LuCo4Ge2 (P42/mnm)

The starting structure is Materials Project mp-1210890.

Method
VASP relaxed the atoms and the lattice in PBE, with PBE PAW potentials (Co, Ge_d, Lu_3), a 520 eV cutoff, Gaussian smearing of 0.1 eV and 4×4×7 k-points along the computed cell's own vectors. The spins are collinear and spin–orbit coupling is left out, so no moment has an orbital part. An atom's moment is the part within a sphere round it, so the atoms' moments needn't add up to the cell's. In a test, a search of spin orders like the one below ended with antiparallel spins for three in four known antiferromagnets, and with parallel ones for seven in eight ferromagnets.

Computing times, on virtual CPUs of a shared server
Method | k-points | Work | Runs | Total CPU time
PBE (VASP) | 4×4×7 | 1 cell of 14 atoms, relaxed | 5 | 9.8 h
A total includes any relaxation, mostly from another method's geometry, and further runs for band edges, spin states, other properties or references, whose cells and meshes can differ.

The PBE formation energy is against the pure elements, each relaxed by the same method, and has no fitted corrections. In a test on known compounds, such values lay typically 0.05 eV per atom from measured enthalpies, and over 0.18 in one case of ten. It doesn't show whether the crystal is stable against other compounds.

Structure
The crystal is tetragonal (P42/mnm). Its 14-atom cell in extended XYZ format, in Å:
14
Lattice="7.1946 0 0 0 7.1946 0 0 0 3.6862" pbc="T T T"
Co 4.179 1.063 0
Co 3.016 6.131 0
Co 4.661 6.613 1.843
Co 0.581 2.534 1.843
Co 2.534 0.581 1.843
Co 6.613 4.661 1.843
Co 1.063 4.179 0
Co 6.131 3.016 0
Ge 1.997 1.997 0
Ge 5.198 5.198 0
Ge 5.594 1.601 1.843
Ge 1.601 5.594 1.843
Lu 0 0 0
Lu 3.597 3.597 1.843

Spin moments in μB, in the same order of atoms:
PBE: 0.12 0.12 0.12 0.12 0.12 0.12 0.12 0.12 −0.01 −0.01 −0.01 −0.01 −0.02 −0.02

Results
Net spin moment of the 14-atom cell: PBE gives 0.82 μB
Formation energy: PBE gives −0.384 eV/atom
Volume: PBE gives 13.63 Å³ per atom

In PBE the state given has parallel spins, and no gap or one of under 0.1 eV. Its spins started with sizes of 2.5 μB on Co. The crystal was first relaxed from a start with parallel spins, and two other patterns of signs were then tried at that geometry. The first state is the one given. The nearest other had antiparallel spins that cancel, and lay within 1 meV per atom of Co of it, above or below. So small a difference leaves the true order open. The relaxation kept the symmetry of the atoms and their starting spins. Any distortions of under 0.02 Å were then averaged out.